Relaxed structures: SrMgCu2Si2

One point defect at a time was put into SrMgCu2Si2: Cu-on-Mg antisite; Cu-on-Si antisite; H interstitial. The perfect cell has 24 atoms. Its lattice was held, and the atoms relaxed.

SrMgCu2Si2 (P-3m1), relaxed in PBEsol:
{"group": "P-3m1", "cell": {"a": 4.142, "c": 7.203}, "sites": [["Cu", "2d", "1/3", "2/3", 0.6702], ["Mg", "1b", 0, 0, 0.5], ["Si", "2d", "1/3", "2/3", 0.2954], ["Sr", "1a", 0, 0, 0]]}

A neutral Cu-on-Mg antisite in SrMgCu2Si2 (P-3m1), 24-atom cell, relaxed in r2SCAN:
{"group": "P-3m1", "cell": {"a": 8.326, "c": 7.292}, "sites": [["Cu", "1b", 0, 0, 0.5], ["Cu", "2d", "1/3", "2/3", 0.6572], ["Cu", "6i", 0.1652, 0.3304, 0.3392], ["Mg", "3f", 0, 0.5, 0.5], ["Si", "2d", "1/3", "2/3", 0.2926], ["Si", "6i", 0.1635, 0.327, 0.696], ["Sr", "1a", 0, 0, 0], ["Sr", "3e", 0, 0.5, 0]]}

A neutral Cu-on-Mg antisite in SrMgCu2Si2 (P-3m1), 24-atom cell, relaxed in PBEsol:
{"group": "P-3m1", "cell": {"a": 8.283, "c": 7.203}, "sites": [["Cu", "1b", 0, 0, 0.5], ["Cu", "2d", "1/3", "2/3", 0.3379], ["Cu", "6i", 0.1653, 0.3306, 0.6636], ["Mg", "3f", 0, 0.5, 0.5], ["Si", "2d", "1/3", "2/3", 0.7091], ["Si", "6i", 0.1632, 0.3264, 0.3017], ["Sr", "1a", 0, 0, 0], ["Sr", "3e", 0, 0.5, 0]]}

A neutral Cu-on-Si antisite in SrMgCu2Si2 (P-3m1), 24-atom cell, relaxed in r2SCAN:
{"group": "P3m1", "cell": {"a": 8.326, "c": 7.292}, "sites": [["Cu", "1a", 0, 0, 0.3368], ["Cu", "1c", "2/3", "1/3", 0.3193], ["Cu", "1c", "2/3", "1/3", 0.6802], ["Cu", "3d", 0.0123, 0.5062, 0.3361], ["Cu", "3d", 0.1664, 0.3328, 0.6626], ["Mg", "1b", "1/3", "2/3", 0.5046], ["Mg", "3d", 0.3383, 0.1692, 0.4961], ["Si", "1a", 0, 0, 0.6951], ["Si", "3d", 0.1657, 0.3315, 0.2962], ["Si", "3d", 0.5016, 0.0033, 0.6977], ["Sr", "1b", "1/3", "2/3", 0.997], ["Sr", "3d", 0.3352, 0.1676, 0.0003]]}

A neutral Cu-on-Si antisite in SrMgCu2Si2 (P-3m1), 24-atom cell, relaxed in PBEsol:
{"group": "P3m1", "cell": {"a": 8.283, "c": 7.203}, "sites": [["Cu", "1b", "1/3", "2/3", 0.3354], ["Cu", "1c", "2/3", "1/3", 0.3167], ["Cu", "1c", "2/3", "1/3", 0.6821], ["Cu", "3d", 0.1669, 0.3339, 0.6655], ["Cu", "3d", 0.3218, 0.1609, 0.3328], ["Mg", "1a", 0, 0, 0.5039], ["Mg", "3d", 0.5028, 0.0056, 0.4959], ["Si", "1b", "1/3", "2/3", 0.6984], ["Si", "3d", 0.1676, 0.3352, 0.294], ["Si", "3d", 0.3359, 0.1679, 0.7002], ["Sr", "1a", 0, 0, 0.997], ["Sr", "3d", 0.5011, 0.0021, 0.0004]]}

A neutral H interstitial in SrMgCu2Si2 (P-3m1), 24-atom cell, relaxed in r2SCAN:
{"group": "P3m1", "cell": {"a": 8.326, "c": 7.292}, "sites": [["Cu", "1a", 0, 0, 0.3375], ["Cu", "1c", "2/3", "1/3", 0.6949], ["Cu", "3d", 0.0002, 0.5001, 0.3298], ["Cu", "3d", 0.1663, 0.3326, 0.66], ["H", "1c", "2/3", "1/3", 0.0568], ["Mg", "1b", "1/3", "2/3", 0.4971], ["Mg", "3d", 0.3418, 0.1709, 0.4959], ["Si", "1a", 0, 0, 0.6919], ["Si", "1c", "2/3", "1/3", 0.2774], ["Si", "3d", 0.167, 0.3341, 0.2958], ["Si", "3d", 0.5002, 0.0004, 0.6993], ["Sr", "1b", "1/3", "2/3", 0.9953], ["Sr", "3d", 0.3299, 0.165, 0.9965]]}

A neutral H interstitial in SrMgCu2Si2 (P-3m1), 24-atom cell, relaxed in PBEsol:
{"group": "P3m1", "cell": {"a": 8.283, "c": 7.203}, "sites": [["Cu", "1b", "1/3", "2/3", 0.3365], ["Cu", "1c", "2/3", "1/3", 0.6988], ["Cu", "3d", 0.167, 0.334, 0.6635], ["Cu", "3d", 0.3333, 0.1667, 0.3263], ["H", "1c", "2/3", "1/3", 0.0462], ["Mg", "1a", 0, 0, 0.4972], ["Mg", "3d", 0.5044, 0.0089, 0.4966], ["Si", "1b", "1/3", "2/3", 0.6952], ["Si", "1c", "2/3", "1/3", 0.2748], ["Si", "3d", 0.1663, 0.3326, 0.2938], ["Si", "3d", 0.3331, 0.1665, 0.7021], ["Sr", "1a", 0, 0, 0.9961], ["Sr", "3d", 0.0039, 0.502, 0.9971]]}
